ZrMoP2 (Imm2)

The starting structure is that of TaP (I4_1md), with Ta replaced by equal parts of Zr and Mo in one ordered arrangement.

How was it computed?
PBEsol: plane-wave DFT (VASP), gave the structure
PET-OMat-S: machine-learned potential, relaxed for itself

Computing times, on virtual CPUs of a shared server
Method | k-points | One run
PBEsol (VASP) | 11×11×11 | 3.5 min on 1 CPU
PET-OMat-S | n/a | under 1 s on 1 CPU
One run is the wall time to compute the 4-atom cell from scratch, at fixed geometry with those k-points, plus any analysis of its bands, orbitals and charges, which differs between methods.

The density of states is a broadened average over interpolated bands, and can be 20% or more from the value at the Fermi level itself. The formation energy's elemental references include orthorhombic P. The Fermi velocity is from interpolated bands, which at times puts it 10 to 20% too low.

Where are the atoms?
{"space_group": "Imm2 (No. 44)", "abc_angstrom": [3.247, 3.405, 11.556], "angles": [90, 90, 90], "sites": [["P", "2b", 0, 0.5, 0.0776], ["P", "2a", 0, 0, 0.8421], ["Zr", "2a", 0, 0, 0.2498], ["Mo", "2b", 0, 0.5, 0.4985]]}

What does the calculation predict?
Property | PBEsol | PET-OMat-S
Formation energy (eV/atom) | −1.026 | −0.919
Volume per atom (Å³) | 15.97 | 16.41
Bulk modulus (GPa) | n/a | 157
Density of states at E_F (states/eV per atom) | 0.28 | n/a
Mean Fermi velocity (10⁵ m/s) | 2.7 | n/a

It has no band gap in PBEsol, and the states at the Fermi level are mainly Mo d and Zr d.

What is known of its stability?
At 0 K, PET-OMat-S finds no imaginary vibration in a supercell of 16 atoms.